Crystal record: GeMoTe3 (R-3)

This crystal was built from GeCrTe3 (R-3) by replacing Cr by Mo.

We optimised the atoms and lattice with plane-wave r2SCAN+rVV10 in our DFT code, keeping the symmetry. We then ran TM (VASP) on the result. For comparison we relaxed it with rVV10 (our DFT code).

Computing times, on virtual CPUs of a shared Intel Xeon server
Method | k-points | One run
r2SCAN+rVV10 (our DFT code) | 6×6×6 | 3.2 min on 4 CPUs
rVV10 (our DFT code) | 6×6×6 | 2.7 min on 2 CPUs
TM (VASP) | 6×6×6 | not given
r2SCAN (our DFT code) | 6×6×6 | 4.9 min on 2 CPUs
HSE06 (our DFT code) | 6×6×6 | 3.6 min on 16 CPUs
N12-SX (VASP) | 3×3×3 | not given
PBEsol+DMFT (w2dynamics) | 6×6×6 | not given
One run is the wall time to compute the 10-atom cell from scratch, at fixed geometry with those k-points, plus any analysis of its bands, orbitals and charges, which differs between methods. DMFT's k-points and times are for primitive cells, which can have fewer atoms, and one run covers its bands and all the iterations of its loop.

A machine-learned potential finds that this structure, once disturbed, distorts and gains at least 29 meV per atom. r2SCAN+rVV10 tends to overstate a metal's moments. TM is Tao and Mo's meta-GGA, which comes from an expansion of the density matrix. The density of states is a broadened average over interpolated bands, and can be 20% or more from the value at the Fermi level itself. Bulk GeMoTe3 was computed with parallel spins. At its relaxed geometry under rVV10, the lower of two antiparallel starts ends within 15 meV per magnetic atom, so the true order is left open. A review of the runs doubts the spin moment per atom, density of states and formation energy from LDA (CP2K), as a missing or small moment may come from starting with too little spin, or none.

The crystal is trigonal (R-3). Its primitive cell in extended XYZ format, in Å:
10
Lattice="3.4939 2.0172 6.9036 -3.4939 2.0172 6.9036 0 -4.0344 6.9036" pbc="T T T"
Mo 0 0 17.28
Mo 0 0 3.431
Ge 0 0 11.548
Ge 0 0 9.163
Te 2.536 -0.017 8.593
Te -2.536 0.017 12.117
Te -1.283 -2.187 8.593
Te 1.283 2.187 12.117
Te -1.253 2.205 8.593
Te 1.253 -2.205 12.117

Property | Method and value
Formation energy (eV/atom) | r2SCAN+rVV10 gives −0.081, rVV10 gives 0.058
Spin moment per atom (μB) | r2SCAN+rVV10 gives 0.59, rVV10 gives 0.50, TM gives 0.52
Volume per atom (Å³) | r2SCAN+rVV10 gives 29.19, rVV10 gives 29.38
Density of states at E_F (states/eV per atom) | r2SCAN+rVV10 gives 0.16, rVV10 gives 0.38, TM gives 0.37

It has no band gap in r2SCAN+rVV10, and the states at the Fermi level are mainly Mo d and Te p. Local-orbital LDA in the program CP2K disagrees on the density of states at E_F, giving 1.12 states/eV per atom. Dynamical mean-field theory (PBEsol+DMFT in w2dynamics; U = 3.2 eV and J = 0.53 eV on Mo d; a static U of 2 eV on Te p) describes the paramagnet at 600 K. Such results depend on U and J, and a gap is typically 0.6 eV off. The paramagnet is an insulator, whose states are 48% Mo d just below the gap and 72% just above. It has a gap of about 0.4 eV and unscreened d moments of up to 2.7 μB.

At 0 K, r2SCAN+rVV10 finds no imaginary vibration at the zone centre.